K2Na3LiNi2O4 (C222)

K2Na3LiNi2O4 was derived from KNa2NiO2 (I4/mmm) by replacing 25% of the Na by Li in an ordered pattern.

How was it computed?
The geometry is from PBEsol (our DFT code, 420 eV cutoff) under symmetry constraints. Single-point runs followed with LDA+U (VASP; U = 6.2 eV on Ni d).

Computing times, on virtual CPUs of a shared AMD EPYC server
Method | k-points | One run
PBEsol (our DFT code) | 6×6×5 | 93 s on 1 CPU
LDA+U (VASP) | 6×6×5 | not given
r2SCAN (VASP) | 6×6×5 | not given
HSE06 (our DFT code) | 6×6×5 | 1.8 min on 8 CPUs
HISS (our DFT code) | 6×6×5 | 1.8 min on 8 CPUs
One run is the wall time to compute the 12-atom cell from scratch, at fixed geometry with those k-points, plus any analysis of its bands, orbitals and charges, which differs between methods.

Bulk K2Na3LiNi2O4 was computed with parallel spins. At its relaxed geometry under PBEsol, the lower of two antiparallel starts ends about 20 meV per magnetic atom higher, and no other order was tried.

What does the calculation predict?
Method | Band gap (eV) | Formation energy (eV/atom) | Spin moment per atom (μB) | Volume per atom (Å³)
PBEsol | 0.00 | −1.098 | 0.17 | 15.23
LDA+U | 1.64 | n/a | 0.17 | n/a

It has no band gap in PBEsol, and the states at the Fermi level are mainly Ni d and O p. PBEsol+DMFT in the program w2dynamics has no result, as its self-consistent loop didn't settle.

What is known of its stability?
At 0 K, PBEsol finds no imaginary vibration at the zone centre, though the machine-learned potential PET-OMat-S finds a vibration that is very soft or unstable. Its PBEsol energy of mixing from KNa2NiO2 and KLi2NiO2 in the I4/mmm structure is +11 meV/atom.

Where are the atoms?
The crystal is orthorhombic (C222). Its primitive cell in extended XYZ format, in Å:
12
Lattice="2.2401 2.2401 -4.5452 2.2401 2.2401 4.5452 4.4881 -4.4881 0" pbc="T T T"
O 6.731 -2.105 -1.742
O 4.481 -0.146 2.803
O 6.586 -2.251 1.742
O 4.627 -0.001 -2.803
Li 4.486 -2.246 2.273
Na 2.242 -0.002 -2.273
Na 2.242 -0.002 2.273
Na 4.486 -2.246 -2.273
K 4.439 -4.439 0
K 4.533 -0.053 0
Ni 6.704 -2.224 0
Ni 2.268 -2.268 0